Relaxed structures: Zr3Ti5N8

The amount of Bi in Zr3Ti5N8 was varied, by putting it in place of one Zr atom (site 1 of 2) in cells of 48 and 32 atoms. In each cell the atoms and the lattice relaxed.

Zr3Ti5N8 (R-3m), relaxed in PBEsol:
{"group": "R-3m", "cell": {"a": 3.072, "c": 60.104}, "sites": [["N", "6c", 0, 0, 0.0652], ["N", "6c", 0, 0, 0.1895], ["N", "6c", 0, 0, 0.3137], ["N", "6c", 0, 0, 0.4379], ["Ti", "3a", 0, 0, 0], ["Ti", "6c", 0, 0, 0.1243], ["Ti", "6c", 0, 0, 0.2485], ["Zr", "3b", 0, 0, 0.5], ["Zr", "6c", 0, 0, 0.3757]]}

Bi substituting for Zr (site 1 of 2) in Zr3Ti5N8 (R-3m), 11.1% Bi, relaxed in r2SCAN:
48
Lattice="-0.0012 5.3655 -0.0002 4.646 -2.6837 -0.0002 -1.5469 -0.8931 -20.4402" pbc="T T T"
Ti 1.548 -0.905 -20.351
Ti 0.012 1.796 -20.351
Ti 3.087 1.793 -20.351
N 0.001 0.001 -19.157
N 3.098 0 -19.157
N 1.549 2.683 -19.125
Zr 3.102 -1.786 -17.774
Zr 1.55 0.891 -17.769
Zr -0.002 3.579 -17.769
N 1.551 -0.896 -16.397
N 0.001 1.789 -16.397
N 3.097 1.791 -16.397
Ti 0 0.002 -15.205
Ti 3.098 -0.002 -15.205
Ti 1.551 2.684 -15.213
N 3.099 -1.788 -14.011
N 1.549 0.894 -14.013
N 0 3.578 -14.013
Ti 1.549 -0.893 -12.821
Ti 0.001 1.789 -12.821
Ti 3.098 1.788 -12.821
N 0.001 0 -11.628
N 3.098 0 -11.628
N 1.549 2.683 -11.63
Zr 1.549 0.895 -10.256
Zr 0.001 3.577 -10.256
Zr 3.097 -1.789 -10.249
N 1.547 -0.893 -8.884
N 0.004 1.791 -8.884
N 3.097 1.786 -8.884
Ti 0.005 -0.002 -7.689
Ti 3.098 0.005 -7.69
Ti 1.543 2.68 -7.685
N 3.097 -1.789 -6.514
N 1.549 0.895 -6.486
N 0 3.577 -6.486
Ti 1.545 -0.889 -5.301
Ti 0.004 1.791 -5.3
Ti 3.099 1.782 -5.301
N 0.043 -0.024 -4.143
N 3.097 0.049 -4.143
N 1.503 2.656 -4.142
Bi 3.097 -1.79 -2.623
Zr 1.549 0.892 -2.585
Zr -0.002 3.579 -2.585
N 0.038 1.811 -1.051
N 1.512 -0.874 -1.049
N 3.096 1.745 -1.05

Bi substituting for Zr (site 1 of 2) in Zr3Ti5N8 (R-3m), 11.1% Bi, relaxed in PBEsol:
48
Lattice="-0.0011 5.3297 -0.0002 4.6151 -2.6657 -0.0002 -1.5367 -0.8872 -20.2757" pbc="T T T"
Ti 1.538 -0.9 -20.184
Ti 0.012 1.783 -20.184
Ti 3.066 1.781 -20.185
N 0.001 0.001 -19.011
N 3.077 0 -19.011
N 1.539 2.665 -18.98
Zr 3.081 -1.775 -17.634
Zr 1.539 0.886 -17.631
Zr -0.002 3.555 -17.631
N 1.541 -0.89 -16.263
N 0.001 1.777 -16.262
N 3.076 1.779 -16.263
Ti 0 0.001 -15.083
Ti 3.077 -0.001 -15.083
Ti 1.539 2.666 -15.089
N 3.079 -1.776 -13.899
N 1.539 0.888 -13.901
N 0 3.554 -13.901
Ti 1.537 -0.886 -12.717
Ti 0.002 1.778 -12.717
Ti 3.077 1.774 -12.718
N 0.001 0 -11.537
N 3.077 0 -11.538
N 1.538 2.665 -11.54
Zr 3.077 -1.777 -10.169
Zr 1.539 0.889 -10.17
Zr 0 3.553 -10.17
N 1.538 -0.888 -8.804
N 0.003 1.778 -8.805
N 3.076 1.775 -8.805
Ti 0.003 -0.001 -7.624
Ti 3.077 0.002 -7.624
Ti 1.536 2.663 -7.62
N 3.076 -1.777 -6.458
N 1.538 0.889 -6.429
N 0 3.553 -6.429
Ti 1.542 -0.888 -5.256
Ti -0.003 1.775 -5.255
Ti 3.078 1.779 -5.256
N 0.044 -0.025 -4.101
N 3.077 0.051 -4.101
N 1.492 2.638 -4.101
Bi 3.076 -1.777 -2.591
Zr 1.538 0.887 -2.572
Zr -0.001 3.554 -2.572
N 1.498 -0.865 -1.056
N 3.076 1.729 -1.056
N 0.041 1.801 -1.056

Bi substituting for Zr (site 1 of 2) in Zr3Ti5N8 (R-3m), 16.7% Bi, relaxed in r2SCAN:
32
Lattice="1.5505 -2.6856 0 -1.5505 -2.6856 0 -1.5505 0.8952 -42.0914" pbc="T T T"
N -1.564 -0.946 -41
Zr -1.564 -2.737 -39.625
N -0.014 -1.841 -38.254
Ti -1.564 -0.946 -37.067
N -1.564 -2.737 -35.874
Ti -0.014 -1.841 -34.684
N -1.564 -0.946 -33.491
Zr -1.564 -2.737 -32.118
N -0.014 -1.841 -30.753
Ti -1.564 -0.946 -29.568
N -1.564 -2.737 -28.366
Ti -0.014 -1.841 -27.113
N -1.564 -0.946 -26.132
Bi -1.564 -0.946 -23.887
N -0.014 -1.841 -21.201
Ti -0.014 -3.632 -20.396
N -1.564 -2.737 -18.981
Zr -0.014 -1.841 -17.657
N -0.014 -3.632 -16.307
Ti -1.564 -2.737 -15.123
N -0.014 -1.841 -13.917
Ti -0.014 -3.632 -12.724
N -1.564 -2.737 -11.542
Zr -0.014 -1.841 -10.172
N -0.014 -3.632 -8.798
Ti -1.564 -2.737 -7.599
N -0.014 -1.841 -6.414
Ti -0.014 -3.632 -5.231
N -1.564 -2.737 -4.031
Zr -0.014 -1.841 -2.654
N -0.014 -3.632 -1.286
Ti -0.014 -0.051 -0.103

Bi substituting for Zr (site 1 of 2) in Zr3Ti5N8 (R-3m), 16.7% Bi, relaxed in PBEsol:
32
Lattice="1.5388 -2.6653 0 -1.5388 -2.6653 0 -1.5388 0.8884 -41.6843" pbc="T T T"
N -1.552 -0.939 -40.598
Zr -1.552 -2.716 -39.228
N -0.013 -1.828 -37.86
Ti -1.552 -0.939 -36.687
N -1.552 -2.716 -35.502
Ti -0.013 -1.828 -34.319
N -1.552 -0.939 -33.14
Zr -1.552 -2.716 -31.772
N -0.013 -1.828 -30.41
Ti -1.552 -0.939 -29.237
N -1.552 -2.716 -28.044
Ti -0.013 -1.828 -26.801
N -1.552 -0.939 -25.818
Bi -1.552 -0.939 -23.563
N -0.013 -1.828 -21.084
Ti -0.013 -3.604 -20.231
N -1.552 -2.716 -18.873
Zr -0.013 -1.828 -17.535
N -0.013 -3.604 -16.184
Ti -1.552 -2.716 -15.02
N -0.013 -1.828 -13.822
Ti -0.013 -3.604 -12.634
N -1.552 -2.716 -11.466
Zr -0.013 -1.828 -10.1
N -0.013 -3.604 -8.73
Ti -1.552 -2.716 -7.546
N -0.013 -1.828 -6.367
Ti -0.013 -3.604 -5.19
N -1.552 -2.716 -4.006
Zr -0.013 -1.828 -2.634
N -0.013 -3.604 -1.268
Ti -0.013 -0.051 -0.095
